Hexagonal Ba5Cd6 from first principles

This crystal was modelled from Ba5Al6 (P-6m2) by replacing Al by Zn, then replacing Zn by Cd.

The geometry is from r2SCAN (our DFT code, 500 eV cutoff) under symmetry constraints. Single-point runs followed with the hybrid HSE06 (our DFT code) and the hybrid HSEsol+SOC (our DFT code). Values from PBEsol (our DFT code) follow a separate relaxation.

Computing times, on virtual CPUs of a shared AMD EPYC server
Method | k-points | One run
r2SCAN (our DFT code) | 6×6×3 | 83 s on 1 CPU
r2SCAN (VASP) | 6×6×3 | not given
PBEsol (our DFT code) | 6×6×3 | 47 s on 1 CPU
r2SCAN-L (VASP) | 6×6×3 | not given
HSE06 (our DFT code) | 6×6×3 | 76 s on 8 CPUs
HSEsol+SOC (our DFT code) | 6×6×3 | 5.1 min on 16 CPUs
One run is the wall time to compute the 11-atom cell from scratch, at fixed geometry with those k-points, plus any analysis of its bands, orbitals and charges, which differs between methods.

HSE06 tends to make a metal's bands too wide and its moments too large, so a GGA is often nearer to measurement. HSEsol+SOC tends to make a metal's bands too wide and its moments too large, so a GGA is often nearer to measurement. HSEsol is HSE06's screened hybrid on PBEsol in place of PBE. The density of states is a broadened average over interpolated bands, and can be 20% or more from the value at the Fermi level itself.

The crystal is hexagonal (P-6m2). Its primitive cell in fractional coordinates:
a, b, c = 6.287, 6.287, 11.674 Å; α, β, γ = 90°, 90°, 120°
Cd 0.3333 0.6667 0
Cd 0 0 0.3038
Cd 0 0 0.6962
Cd 0.8246 0.1754 0.5
Cd 0.3509 0.1754 0.5
Cd 0.8246 0.6491 0.5
Ba 0 0 0
Ba 0.3333 0.6667 0.327
Ba 0.3333 0.6667 0.673
Ba 0.6667 0.3333 0.1954
Ba 0.6667 0.3333 0.8046

At 0 K, the machine-learned potential PET-OMat-S finds no imaginary vibration in a supercell of 44 atoms.

Formation energy (eV/atom): r2SCAN gives −0.306, PBEsol gives −0.270
Volume per atom (Å³): r2SCAN gives 36.33, PBEsol gives 34.17
Density of states within 0.4 eV of E_F (states/eV per atom): r2SCAN gives 0.87, HSE06 gives 0.78, PBEsol gives 0.88, HSEsol+SOC gives 0.78

It has no band gap in r2SCAN, and the states at the Fermi level are mainly Cd p and Ba d. It has none in HSE06 or HSEsol+SOC either.